Tetragonal LaMn4Sn2 from first principles

The starting structure is that of CaNi4Sn2 (I4/mcm), with Ni replaced by Mn, and Ca replaced by La.

VASP relaxed the atoms and the lattice in PBE, with PBE PAW potentials (Mn_pv, Sn_d, La), a 520 eV cutoff, Gaussian smearing of 0.1 eV and 5×5×5 k-points along the computed cell's own vectors. The spins are collinear and spin–orbit coupling is left out, so no moment has an orbital part. An atom's moment is the part within a sphere round it, so the atoms' moments needn't add up to the cell's. In a test, such moments on V to Ni lay typically 0.2 to 0.4 μB from measured ordered moments. In a test, a search of spin orders like the one below ended with antiparallel spins for three in four known antiferromagnets, and with parallel ones for seven in eight ferromagnets.

Computing times, on virtual CPUs of a shared server
Method | k-points | Work | Runs | Total CPU time
PBE (VASP) | 5×5×5 | 1 cell of 14 atoms, relaxed | 10 | 12 h
A total includes any relaxation, mostly from another method's geometry, and further runs for band edges, spin states, other properties or references, whose cells and meshes can differ.

The PBE formation energy is against the pure elements, each relaxed by the same method, and has no fitted corrections. In a test on known compounds, such values lay typically 0.05 eV per atom from measured enthalpies, and over 0.18 in one case of ten. It doesn't show whether the crystal is stable against other compounds.

The crystal is tetragonal, I4/mcm (No. 140), with a = 8.093 Å, c = 7.820 Å. These and the sites are of the conventional cell, and the computed one has 14 atoms.

Element | Site | Position | Spin moment in PBE (μB)
Mn | 16l | 0.3816, 0.1184, 0.1596 | 1.66
Sn | 8h | 0.1760, 0.3240, 0 | −0.09
La | 4a | 0, 0, 1/4 | 0.05

Net spin moment of the 14-atom cell: PBE gives 13.57 μB
Formation energy: PBE gives 0.004 eV/atom
Volume: PBE gives 18.29 Å³ per atom

In PBE the state given has parallel spins, and no gap or one of under 0.1 eV. Its spins started with sizes of 4 μB on Mn. The crystal was first relaxed from a start with parallel spins, and two other patterns of signs were then tried at that geometry. The first state is the one given. The nearest other had antiparallel spins that cancel, and lay 16 meV per atom of Mn above it. An order that wasn't tried may lie lower. The relaxation kept the symmetry of the atoms and their starting spins. Any distortions of under 0.02 Å were then averaged out.